Relaxed structures: Ni3N

In Ni3N, one Ni atom in 18 was replaced by Co or Zn. All runs used one cell of 24 atoms, in which the atoms and the lattice relaxed.

Ni3N (P6322), relaxed in r2SCAN+rVV10:
{"group": "P6_322", "cell": {"a": 4.558, "c": 4.227}, "sites": [["N", "2c", "1/3", "2/3", 0.25], ["Ni", "6g", 0, 0.3282, 0]]}

Co substituting for Ni in Ni3N (P6322), 1 in 18, relaxed in r2SCAN:
24
Lattice="4.5703 0.0108 4.2487 -2.2851 3.9561 4.2586 -2.2857 -3.9356 4.2393" pbc="T T T"
Ni -0.749 -1.29 4.248
Ni -0.753 1.311 4.244
Ni 1.501 0.011 4.253
N -2.281 -1.299 5.304
N 2.29 -1.303 5.311
N -0.023 2.682 5.296
Ni -1.531 -2.644 6.361
Ni 0.753 -1.278 6.37
Ni -1.492 0.015 6.362
Ni 3.067 0.015 6.374
Ni 0.753 1.332 6.369
Ni -1.54 2.647 6.394
N -0.001 -2.611 7.43
N 2.282 1.336 7.432
N -2.295 1.288 7.469
Ni 1.534 -2.628 8.495
Ni -0.755 -1.279 8.486
Co -3.068 0.019 8.501
Ni 1.5 0.023 8.492
Ni -0.745 1.321 8.511
Ni 1.539 2.671 8.504
Ni 0.759 -1.264 10.619
Ni -1.5 0.028 10.633
Ni 0.75 1.318 10.625

Co substituting for Ni in Ni3N (P6322), 1 in 18, relaxed in PBEsol:
24
Lattice="4.5444 0.0103 4.2485 -2.2721 3.9327 4.2581 -2.2725 -3.9127 4.2392" pbc="T T T"
Ni -0.744 -1.283 4.248
Ni -0.749 1.302 4.243
Ni 1.494 0.011 4.252
N -2.268 -1.294 5.304
N 2.276 -1.296 5.31
N -0.022 2.661 5.298
Ni -1.523 -2.626 6.363
Ni 0.749 -1.272 6.369
Ni -1.486 0.014 6.363
Ni 3.048 0.015 6.373
Ni 0.747 1.323 6.368
Ni -1.533 2.633 6.392
N -0.001 -2.595 7.43
N 2.269 1.329 7.431
N -2.282 1.285 7.465
Ni 1.526 -2.614 8.494
Ni -0.75 -1.27 8.486
Co -3.045 0.019 8.5
Ni 1.495 0.022 8.492
Ni -0.741 1.311 8.509
Ni 1.53 2.655 8.504
Ni 0.754 -1.258 10.617
Ni -1.493 0.027 10.631
Ni 0.745 1.31 10.625

Co substituting for Ni in Ni3N (P6322), 1 in 18, relaxed in r2SCAN+rVV10:
24
Lattice="4.5562 0.0101 4.2334 -2.278 3.9437 4.2427 -2.2785 -3.9242 4.2244" pbc="T T T"
Ni -0.745 -1.283 4.233
Ni 1.492 0.011 4.237
Ni -0.748 1.302 4.228
N -2.274 -1.295 5.285
N 2.282 -1.299 5.292
N -0.023 2.673 5.277
Ni -1.528 -2.64 6.338
Ni 0.749 -1.271 6.347
Ni -1.483 0.015 6.339
Ni 0.748 1.323 6.345
Ni 3.063 0.014 6.351
Ni -1.537 2.642 6.371
N -0.001 -2.604 7.403
N -2.288 1.284 7.441
N 2.275 1.331 7.405
Ni 1.532 -2.625 8.465
Ni -0.75 -1.273 8.456
Co -3.063 0.018 8.47
Ni 1.491 0.022 8.461
Ni -0.741 1.312 8.48
Ni 1.536 2.665 8.473
Ni 0.754 -1.258 10.581
Ni -1.491 0.026 10.594
Ni 0.746 1.309 10.586

Co substituting for Ni in Ni3N (P6322), 1 in 18, relaxed in HSE06:
24
Lattice="4.5666 0.0151 4.2383 -2.283 3.9579 4.2519 -2.2872 -3.935 4.2285" pbc="T T T"
Ni -0.763 -1.322 4.234
Ni 1.522 0.014 4.248
Ni -0.765 1.345 4.232
N -2.276 -1.289 5.286
N 2.288 -1.293 5.303
N -0.029 2.713 5.273
Ni -1.517 -2.621 6.345
Ni -1.513 0.02 6.343
Ni 0.768 -1.298 6.358
Ni 3.038 0.021 6.361
Ni 0.775 1.36 6.361
Ni -1.505 2.622 6.387
N -0.006 -2.613 7.412
N 2.278 1.341 7.414
N -2.292 1.257 7.469
Ni 1.513 -2.591 8.474
Ni -0.776 -1.305 8.46
Co -3.089 0.024 8.487
Ni 1.514 0.03 8.468
Ni -0.759 1.353 8.507
Ni 1.52 2.646 8.486
Ni 0.778 -1.279 10.592
Ni -1.529 0.032 10.613
Ni 0.775 1.343 10.589

Zn substituting for Ni in Ni3N (P6322), 1 in 18, relaxed in r2SCAN:
24
Lattice="4.5991 -0.028 4.2348 -2.3034 3.9833 4.2132 -2.2996 -4.0328 4.2607" pbc="T T T"
Ni -0.756 -1.36 4.247
Ni 1.534 -0.015 4.237
Ni -0.741 1.324 4.235
N -2.306 -1.353 5.314
N 2.286 -1.362 5.3
N 0.118 2.544 5.346
Ni -1.466 2.692 6.336
Ni -1.542 -2.708 6.356
Ni 0.761 -1.382 6.356
Ni 3.105 -0.056 6.357
Ni -1.553 -0.042 6.386
Ni 0.773 1.204 6.373
N -2.238 1.39 7.337
N -0.011 -2.712 7.419
N 2.32 1.25 7.421
Ni 1.506 2.59 8.432
Ni 1.502 -2.701 8.505
Ni -0.743 -1.358 8.483
Ni 1.527 -0.065 8.481
Zn -3.366 -0.041 8.46
Ni -0.763 1.272 8.452
Ni 0.75 -1.402 10.624
Ni -1.54 -0.038 10.553
Ni 0.789 1.281 10.555

Zn substituting for Ni in Ni3N (P6322), 1 in 18, relaxed in PBEsol:
24
Lattice="4.571 -0.0315 4.2338 -2.2887 3.9537 4.208 -2.2859 -4.0119 4.2635" pbc="T T T"
Ni -0.754 -1.348 4.247
Ni 1.523 -0.019 4.235
Ni -0.732 1.298 4.236
N -2.294 -1.353 5.313
N 2.269 -1.358 5.299
N 0.114 2.525 5.34
Ni -1.458 2.668 6.326
Ni -1.537 -2.698 6.358
Ni 0.751 -1.377 6.356
Ni 3.085 -0.063 6.357
Ni -1.54 -0.046 6.381
Ni 0.774 1.197 6.374
N -2.23 1.376 7.333
N -0.011 -2.705 7.418
N 2.308 1.238 7.424
Ni -0.763 1.256 8.447
Ni 1.499 2.572 8.433
Ni 1.494 -2.7 8.502
Ni -0.741 -1.358 8.48
Zn -3.323 -0.051 8.457
Ni 1.516 -0.072 8.48
Ni 0.741 -1.406 10.619
Ni -1.519 -0.051 10.554
Ni 0.777 1.264 10.553

Zn substituting for Ni in Ni3N (P6322), 1 in 18, relaxed in r2SCAN+rVV10:
24
Lattice="4.5826 -0.0265 4.2224 -2.2947 3.9685 4.2017 -2.2918 -4.0165 4.2473" pbc="T T T"
Ni -0.751 -1.348 4.234
Ni 1.522 -0.014 4.225
Ni -0.736 1.313 4.224
N 2.277 -1.356 5.285
N -2.298 -1.348 5.297
N 0.116 2.538 5.329
Ni -1.54 -2.7 6.338
Ni 0.754 -1.371 6.337
Ni 3.098 -0.054 6.339
Ni -1.465 2.687 6.317
Ni -1.541 -0.04 6.364
Ni 0.767 1.199 6.355
N -2.231 1.384 7.317
N -0.012 -2.7 7.398
N 2.311 1.249 7.399
Zn -3.344 -0.04 8.436
Ni -0.758 1.264 8.429
Ni 1.503 2.588 8.409
Ni 1.499 -2.695 8.479
Ni -0.739 -1.345 8.457
Ni 1.516 -0.062 8.456
Ni -1.527 -0.037 10.526
Ni 0.782 1.273 10.526
Ni 0.744 -1.39 10.591

Zn substituting for Ni in Ni3N (P6322), 1 in 18, relaxed in HSE06:
24
Lattice="4.6005 -0.0338 4.2317 -2.3073 3.9853 4.2081 -2.3 -4.0404 4.2628" pbc="T T T"
Ni -0.767 -1.403 4.243
Ni 1.566 -0.012 4.244
Ni -0.758 1.373 4.237
N -2.313 -1.364 5.315
N 2.283 -1.365 5.294
N 0.137 2.526 5.357
Ni -1.446 2.67 6.347
Ni -1.53 -2.686 6.351
Ni 0.786 -1.421 6.359
Ni -1.599 -0.057 6.399
Ni 3.081 -0.064 6.36
Ni 0.772 1.212 6.371
N -2.238 1.399 7.317
N -0.014 -2.717 7.417
N 2.323 1.237 7.42
Ni -0.783 1.303 8.442
Ni 1.486 2.56 8.411
Ni 1.494 -2.69 8.503
Ni -0.75 -1.402 8.491
Ni 1.566 -0.078 8.476
Zn -3.369 -0.047 8.456
Ni -1.592 -0.034 10.521
Ni 0.816 1.304 10.532
Ni 0.755 -1.446 10.618
